Relaxed structures: In2GaAlAs4

One point defect at a time was put into In2GaAlAs4: In-on-Ga antisite; In vacancy (site 2 of 2). The perfect cell has 32 atoms. Its lattice was held, and the atoms relaxed.

A neutral In-on-Ga antisite in In2GaAlAs4 (P3m1), 32-atom cell, relaxed in PBEsol (VASP):
{"group": "P3m1", "cell": {"a": 8.295, "c": 13.692}, "sites": [["Al", "1a", 0, 0, 0.5064], ["Al", "3d", 0.0018, 0.5009, 0.5036], ["As", "1a", 0, 0, 0.1844], ["As", "1a", 0, 0, 0.6874], ["As", "1c", "2/3", "1/3", 0.4509], ["As", "1c", "2/3", "1/3", 0.9335], ["As", "3d", 0.0013, 0.5007, 0.1878], ["As", "3d", 0.0138, 0.5069, 0.6834], ["As", "3d", 0.1658, 0.3317, 0.45], ["As", "3d", 0.167, 0.3339, 0.9226], ["Ga", "3d", 0.1672, 0.3344, 0.7432], ["In", "1a", 0, 0, 0.9929], ["In", "1c", "2/3", "1/3", 0.2575], ["In", "1c", "2/3", "1/3", 0.7435], ["In", "3d", 0.0035, 0.5018, 0.9967], ["In", "3d", 0.1658, 0.3316, 0.2579]]}

A neutral In vacancy (site 2 of 2) in In2GaAlAs4 (P3m1), 32-atom cell, relaxed in PBEsol (VASP):
{"group": "P3m1", "cell": {"a": 8.295, "c": 13.692}, "sites": [["Al", "1a", 0, 0, 0.5066], ["Al", "3d", 0.5002, 0.0003, 0.5066], ["As", "1a", 0, 0, 0.1588], ["As", "1a", 0, 0, 0.6883], ["As", "1c", "2/3", "1/3", 0.4492], ["As", "1c", "2/3", "1/3", 0.9258], ["As", "3d", 0.0023, 0.5011, 0.6903], ["As", "3d", 0.0048, 0.5024, 0.1833], ["As", "3d", 0.1407, 0.2813, 0.932], ["As", "3d", 0.1661, 0.3322, 0.4504], ["Ga", "1c", "2/3", "1/3", 0.7455], ["Ga", "3d", 0.1654, 0.3308, 0.7523], ["In", "1c", "2/3", "1/3", 0.2529], ["In", "3d", 0.0145, 0.5073, 0.9871], ["In", "3d", 0.1581, 0.3162, 0.2548]]}
